Relaxed structures: Hf6In2S

In Hf6In2S, one In atom in 8 was replaced by Zn or Sn. All runs used one cell of 36 atoms, in which the atoms and the lattice relaxed.

Hf6In2S (Fm-3m), relaxed in vdW-DF2 (VASP):
{"group": "Fm-3m", "cell": {"a": 9.42}, "sites": [["Hf", "24e", 0, 0, 0.2716], ["In", "8c", 0.25, 0.25, 0.25], ["S", "4a", 0, 0, 0]]}

Hf6In2S (Fm-3m), relaxed in r2SCAN+SOC (our DFT code):
{"group": "Fm-3m", "cell": {"a": 9.171}, "sites": [["Hf", "24e", 0, 0, 0.2687], ["In", "8c", 0.25, 0.25, 0.25], ["S", "4a", 0, 0, 0]]}

Hf6In2S (Fm-3m), relaxed in HSE06 (our DFT code):
{"group": "Fm-3m", "cell": {"a": 9.198}, "sites": [["Hf", "24e", 0, 0, 0.2691], ["In", "8c", 0.25, 0.25, 0.25], ["S", "4a", 0, 0, 0]]}

Zn substituting for In in Hf6In2S (Fm-3m), 1 in 8, relaxed in r2SCAN (our DFT code):
{"group": "P-43m", "cell": {"a": 9.164}, "sites": [["Hf", "12i", 0.0168, 0.2467, 0.7533], ["Hf", "12i", 0.2476, 0.2476, 0.521], ["In", "1b", 0.5, 0.5, 0.5], ["In", "3c", 0, 0.5, 0.5], ["In", "3d", 0, 0, 0.5], ["S", "4e", 0.2524, 0.2524, 0.2524], ["Zn", "1a", 0, 0, 0]]}

Zn substituting for In in Hf6In2S (Fm-3m), 1 in 8, relaxed in PBEsol (our DFT code):
{"group": "P-43m", "cell": {"a": 9.088}, "sites": [["Hf", "12i", 0.0162, 0.2467, 0.7533], ["Hf", "12i", 0.2478, 0.2478, 0.5204], ["In", "1b", 0.5, 0.5, 0.5], ["In", "3c", 0, 0.5, 0.5], ["In", "3d", 0, 0, 0.5], ["S", "4e", 0.2524, 0.2524, 0.2524], ["Zn", "1a", 0, 0, 0]]}

Zn substituting for In in Hf6In2S (Fm-3m), 1 in 8, relaxed in vdW-DF2 (VASP):
{"group": "P-43m", "cell": {"a": 9.405}, "sites": [["Hf", "12i", 0.019, 0.2462, 0.7538], ["Hf", "12i", 0.2474, 0.2474, 0.5243], ["In", "1b", 0.5, 0.5, 0.5], ["In", "3c", 0, 0.5, 0.5], ["In", "3d", 0, 0, 0.5], ["S", "4e", 0.2531, 0.2531, 0.2531], ["Zn", "1a", 0, 0, 0]]}

Zn substituting for In in Hf6In2S (Fm-3m), 1 in 8, relaxed in r2SCAN+SOC (our DFT code):
{"group": "P-43m", "cell": {"a": 9.155}, "sites": [["Hf", "12i", 0.0167, 0.2466, 0.7534], ["Hf", "12i", 0.2479, 0.2479, 0.5206], ["In", "1b", 0.5, 0.5, 0.5], ["In", "3c", 0, 0.5, 0.5], ["In", "3d", 0, 0, 0.5], ["S", "4e", 0.2523, 0.2523, 0.2523], ["Zn", "1a", 0, 0, 0]]}

Sn substituting for In in Hf6In2S (Fm-3m), 1 in 8, relaxed in r2SCAN (our DFT code):
{"group": "P-43m", "cell": {"a": 9.176}, "sites": [["Hf", "12i", 0.0171, 0.2483, 0.7517], ["Hf", "12i", 0.2488, 0.2488, 0.52], ["In", "1b", 0.5, 0.5, 0.5], ["In", "3c", 0, 0.5, 0.5], ["In", "3d", 0, 0, 0.5], ["S", "4e", 0.2518, 0.2518, 0.2518], ["Sn", "1a", 0, 0, 0]]}

Sn substituting for In in Hf6In2S (Fm-3m), 1 in 8, relaxed in PBEsol (our DFT code):
{"group": "P-43m", "cell": {"a": 9.104}, "sites": [["Hf", "12i", 0.0173, 0.2484, 0.7516], ["Hf", "12i", 0.2488, 0.2488, 0.5201], ["In", "1b", 0.5, 0.5, 0.5], ["In", "3c", 0, 0.5, 0.5], ["In", "3d", 0, 0, 0.5], ["S", "4e", 0.2517, 0.2517, 0.2517], ["Sn", "1a", 0, 0, 0]]}

Sn substituting for In in Hf6In2S (Fm-3m), 1 in 8, relaxed in vdW-DF2 (VASP):
{"group": "P-43m", "cell": {"a": 9.427}, "sites": [["Hf", "12i", 0.0207, 0.2486, 0.7514], ["Hf", "12i", 0.2484, 0.2484, 0.5239], ["In", "1b", 0.5, 0.5, 0.5], ["In", "3c", 0, 0.5, 0.5], ["In", "3d", 0, 0, 0.5], ["S", "4e", 0.2518, 0.2518, 0.2518], ["Sn", "1a", 0, 0, 0]]}

Sn substituting for In in Hf6In2S (Fm-3m), 1 in 8, relaxed in r2SCAN+SOC (our DFT code):
{"group": "P-43m", "cell": {"a": 9.168}, "sites": [["Hf", "12i", 0.017, 0.2485, 0.7515], ["Hf", "12i", 0.2487, 0.2487, 0.5199], ["In", "1b", 0.5, 0.5, 0.5], ["In", "3c", 0, 0.5, 0.5], ["In", "3d", 0, 0, 0.5], ["S", "4e", 0.2518, 0.2518, 0.2518], ["Sn", "1a", 0, 0, 0]]}
